Orthorhombic NbTiMo4 from first principles

This crystal was modelled from NbWMo4 (Cmm2; itself made from Mo by substitution) by replacing W by Ti.

Method
r2SCAN: meta-GGA DFT (our DFT code), gave the structure
HSE06: hybrid DFT (our DFT code), relaxed for itself

Computing times, on virtual CPUs of a shared AMD EPYC server
Method | k-points | One run
r2SCAN (our DFT code) | 14×14×3 | 91 s on 1 CPU
OFR2 (VASP) | 14×14×3 | not given
r2SCAN+D3(BJ)-ATM+SOC (our DFT code) | 14×14×3 | 96 s on 2 CPUs
HSE06 (our DFT code) | 11×11×3 | 61 s on 4 CPUs
One run is the wall time to compute the 6-atom cell from scratch, at fixed geometry with those k-points, plus any analysis of its bands, orbitals and charges, which differs between methods.

The plasma energy is the unscreened one, from the bands' slopes on the Fermi surface, which was sampled on a fine grid of its own, and not on the k-mesh. It is not the plasmon's energy, which is shifted by transitions between bands. Among metals that have been measured, Drude fits to optical data mostly come within 10% of such values for simple and noble metals. They are up to about 40% lower for transition metals and their compounds, and lower still for strongly correlated ones. The mean over directions is a root mean square. The resistivity is only the part that phonons cause in a perfect, ordered crystal, by the Boltzmann equation with harmonic phonons and no thermal expansion. In tests, half of 74 compounds measured 1.1 to 2 times r2SCAN's value, or 1.2 to 2.1 times PBEsol's, in part from their defects. A quarter measured more, carbides often several times as much, and a few about a third less than was computed. The mean over directions is the inverse of the mean conductivity, and is near a polycrystal's value. HSE06 tends to make a metal's bands too wide and its moments too large, so a GGA is often nearer to measurement.

Structure
data_NbTiMo4
_symmetry_space_group_name_H-M 'Cmm2'
_symmetry_Int_Tables_number 35
_cell_length_a 3.175
_cell_length_b 4.523
_cell_length_c 13.403
_cell_angle_alpha 90
_cell_angle_beta 90
_cell_angle_gamma 90
loop_
_atom_site_label
_atom_site_fract_x
_atom_site_fract_y
_atom_site_fract_z
Nb1 0 0.5 0.1665
Mo1 0 0 0.9943
Mo2 0 0.5 0.8311
Mo3 0 0 0.6684
Mo4 0 0 0.3378
Ti1 0 0.5 0.5018

Stability
At 0 K, r2SCAN finds no imaginary vibration in a supercell of 300 atoms.

Properties
Formation energy (eV/atom): r2SCAN gives −0.062, HSE06 gives −0.044
Volume per atom (Å³): r2SCAN gives 16.04, HSE06 gives 15.83
Resistivity from phonons at 300 K (mean over directions), in μΩ cm: r2SCAN gives 13.61
Drude plasma energy (mean over directions), in eV: r2SCAN gives 6.43

It has no band gap in r2SCAN, and the states at the Fermi level are mainly Mo d and Ti d. It has none in HSE06 either.